Relaxed structures: Y2CoAgSb2

Films of Y2CoAgSb2 with (11-20) faces were cut to different thicknesses. Each has the bulk's composition, and bare surfaces. Indices refer to the conventional cell of the ordered crystal (R3m). On the cubic axes of the simpler crystal in which Co and Ag aren't told apart, (11-20) is of the type {110}. The in-plane lattice was held at the bulk's, and all atoms relaxed.

The (11-20) surface of Y2CoAgSb2 (R3m), 4.6 Å film, relaxed in PBEsol (VASP):
12
Lattice="7.8878 -0.0001 0 -2.6263 7.4332 0 0 0 15.2757" pbc="T T F"
Ag 1.205 4.737 6.128
Sb 6.496 3.519 6.402
Y 4.118 5.643 6.483
Sb 4.077 0.105 6.597
Y 1.247 1.766 6.781
Co 6.527 0.954 6.901
Co 5.214 4.671 8.375
Y -0.066 5.482 8.495
Sb 2.764 3.822 8.678
Y 5.431 1.926 8.793
Sb 5.183 7.236 8.873
Ag 2.519 1.021 9.147

The (11-20) surface of Y2CoAgSb2 (R3m), 6.8 Å film, relaxed in PBEsol (VASP):
18
Lattice="7.8878 -0.0001 0 -2.6263 7.4332 0 0 0 17.5515" pbc="T T F"
Ag 0.787 5.094 5.984
Sb 4.172 0.253 6.249
Sb 6.427 3.552 6.392
Y 1.249 1.887 6.616
Y 3.966 5.562 6.63
Co 6.738 0.884 6.775
Ag 2.827 0.645 8.776
Y 5.526 1.809 8.776
Sb 2.796 3.599 8.776
Co 5.214 4.66 8.776
Y 0.008 5.16 8.776
Sb -2.55 7.269 8.776
Co 6.738 0.884 10.777
Y 1.249 1.887 10.935
Y 3.966 5.562 10.922
Sb 6.427 3.552 11.16
Sb 4.172 0.253 11.302
Ag 0.787 5.094 11.567

The (11-20) surface of Y2CoAgSb2 (R3m), 9.1 Å film, relaxed in PBEsol (VASP):
24
Lattice="7.8878 -0.0001 0 -2.6263 7.4332 0 0 0 19.8272" pbc="T T F"
Ag 0.709 5.122 5.893
Sb 4.142 0.269 6.248
Sb 6.357 3.568 6.416
Y 1.16 1.942 6.604
Y 3.937 5.589 6.655
Co 6.669 0.935 6.803
Ag 2.753 0.766 8.712
Co 5.334 4.644 8.718
Y 0.031 5.31 8.67
Y 5.488 1.803 8.831
Sb 2.832 3.625 8.776
Sb 5.303 7.308 8.766
Y 4.175 5.52 10.996
Co 6.647 0.928 11.11
Sb 6.616 3.592 11.061
Ag 1.44 4.482 11.115
Sb 1.518 7.342 11.051
Y 1.344 1.593 11.157
Co 5.356 4.652 13.024
Y 5.25 1.872 13.173
Y -0.153 5.658 13.223
Sb 5.044 7.284 13.411
Sb 2.829 3.986 13.58
Ag 2.022 1.406 13.934
